Crystal record: PtPd2NiSi2 (P3m1)

This crystal was built from RuPd2NiSi2 (P3m1; itself made from Ni2Si by substitution) by replacing Ru by Pt.

VASP relaxed the cell in PBEsol, with PBE PAW potentials (Si, Ni, Pd, Pt), a 450 eV cutoff, Gaussian smearing of 0.1 eV. A copy was also relaxed with the machine-learned potential PET-OMat-S.

Computing times, on virtual CPUs of a shared server
Method | k-points | One run
PBEsol (VASP) | 10×10×7 | 71 s on 1 CPU
r2SCAN (VASP) | 10×10×7 | 6.6 min on 1 CPU
PET-OMat-S | n/a | under 1 s on 1 CPU
One run is the wall time to compute the 6-atom cell from scratch, at fixed geometry with those k-points, plus any analysis of its bands, orbitals and charges, which differs between methods.

The cell's proportions changed by 25% as it relaxed. The density of states is a broadened average over interpolated bands, and can be 20% or more from the value at the Fermi level itself. The properties listed below are for a state with no moment on Ni.

Property | Method and value
Formation energy (eV/atom) | PBEsol gives −0.592, PET-OMat-S gives −0.546
Volume per atom (Å³) | PBEsol gives 14.11, PET-OMat-S gives 14.60
Bulk modulus (GPa) | PET-OMat-S gives 153
Density of states at E_F (states/eV per atom) | PBEsol gives 0.35

It has no band gap in PBEsol, and the states at the Fermi level are mainly Pd d and Ni d.

At 0 K, PET-OMat-S finds no imaginary vibration in a supercell of 48 atoms.

The crystal is trigonal (P3m1). Its primitive cell in extended XYZ format, in Å:
6
Lattice="3.9282 0 0 -1.9641 3.4019 0 0 0 6.3373" pbc="T T T"
Si 0 0 2.105
Si 1.964 1.134 5.198
Ni 0 2.268 2.885
Pt 0 0 4.459
Pd 1.964 1.134 1.376
Pd 0 2.268 6.158